Crystal record: CdCoPO5 (C2)

The starting structure is that of CaBPO5 (P3121), with B replaced by Co, and Ca replaced by Cd.

Method
VASP relaxed the atoms and the lattice in PBE+U, with PBE PAW potentials (O, P, Co, Cd), a 520 eV cutoff, Gaussian smearing of 0.05 eV, U = 3.32 eV on Co d and 4×4×3 k-points along the computed cell's own vectors. r2SCAN was run once at that geometry, with no U, from the same starting spins. The spins are collinear and spin–orbit coupling is left out, so no moment has an orbital part. An atom's moment is the part within a sphere round it, so the atoms' moments needn't add up to the cell's. In a test, such moments on V to Ni lay typically 0.2 to 0.4 μB from measured ordered moments. In a test, a search of spin orders like the one below ended with antiparallel spins for three in four known antiferromagnets, and with parallel ones for seven in eight ferromagnets.

Computing times, on virtual CPUs of a shared server
Method | k-points | Work | Runs | Total CPU time
PBE+U (VASP) | 4×4×3 | 1 cell of 24 atoms, relaxed | 72 | 43 h
r2SCAN (VASP) | 4×4×3 | 1 cell of 24 atoms, fixed geometry | 1 | 95 min
A total includes any relaxation, mostly from another method's geometry, and further runs for band edges, spin states, other properties or references, whose cells and meshes can differ.

A machine-learned potential finds that the relaxed structure, once disturbed, distorts and gains about 75 meV per atom or more. The atoms moved far, or the cell changed much in shape, as it relaxed. So its bonds may not be those of the starting structure. The PBE+U formation energy is against the pure elements, each relaxed by the same method but with no U on Co. It includes the fitted corrections of Wang et al. (2021) that the Materials Project uses: −0.687 eV for each O and −1.638 eV for each Co. In a test on known compounds, such values lay typically 0.05 eV per atom from measured enthalpies, and over 0.18 in one case of ten. It doesn't show whether the crystal is stable against other compounds.

Results
Property | Method and value
Net spin moment of the 24-atom cell | PBE+U gives 4.00 μB, r2SCAN gives 4.00 μB
Formation energy | PBE+U gives −1.911 eV/atom
Volume | PBE+U gives 13.59 Å³ per atom

In PBE+U the state given has antiparallel spins that don't cancel, and a gap at the computed k-points. Its spins started with sizes of 4 μB on Co. The crystal was first relaxed from a start with parallel spins, and one other pattern of signs was then tried at that geometry. That lay 166 meV per atom of Co below the first state, so it was relaxed in its turn and is the one given. The first had parallel spins, with a net moment of 12.00 μB for this cell. An order that wasn't tried may lie lower. The same was done from low starting moments on Co, which ended 63 meV per atom higher, with up to 2.0 μB on Co. The relaxation kept the symmetry of the atoms and their starting spins. Any distortions of under 0.02 Å were then averaged out. The crystal started in the space group P3121 and ended in C2. That change may belong to this one state at 0 K, and need not be seen in a sample.

Structure
The crystal is monoclinic (C2). Its 24-atom cell in extended XYZ format, in Å:
24
Lattice="7.7689 0 0 -3.8844 5.0611 0.1706 0 0.2477 8.3063" pbc="T T T"
O 0.389 0.987 5.379
O 4.274 4.24 0.329
O 0.395 0.083 2.769
O 1.624 3.873 7.641
O -0.189 4.268 1.986
O -1.577 2.715 4.202
O 2.215 1.41 7.65
O 5.497 0.966 1.862
O 3.939 3.323 5.361
O -1.669 4.064 6.365
O 1.613 4.26 3.846
O 0.055 1.903 0.347
O 2.308 2.511 1.506
O 3.695 0.958 3.722
O 5.509 1.601 6.374
P 5.443 2.869 5.525
P 4.497 0.083 2.769
P 1.558 2.357 0.183
Co 3.284 4.935 4.552
Co 7.168 0.291 1.156
Co 0.895 0.206 6.922
Cd -2.208 3.328 2.158
Cd 3.989 0.206 6.922
Cd 1.677 1.898 3.55

Spin moments in μB, in the same order of atoms:
PBE+U: 0.06 0.06 0.29 0.02 0.02 0.00 −0.10 0.09 0.13 −0.10 0.09 0.13 0.00 0.02 0.02 0.00 0.00 0.00 2.99 2.99 −2.90 0.01 0.00 0.01
r2SCAN: 0.06 0.06 0.32 0.02 0.02 0.00 −0.10 0.10 0.13 −0.10 0.10 0.13 0.00 0.02 0.02 0.00 0.00 0.00 2.92 2.92 −2.78 0.00 0.00 0.00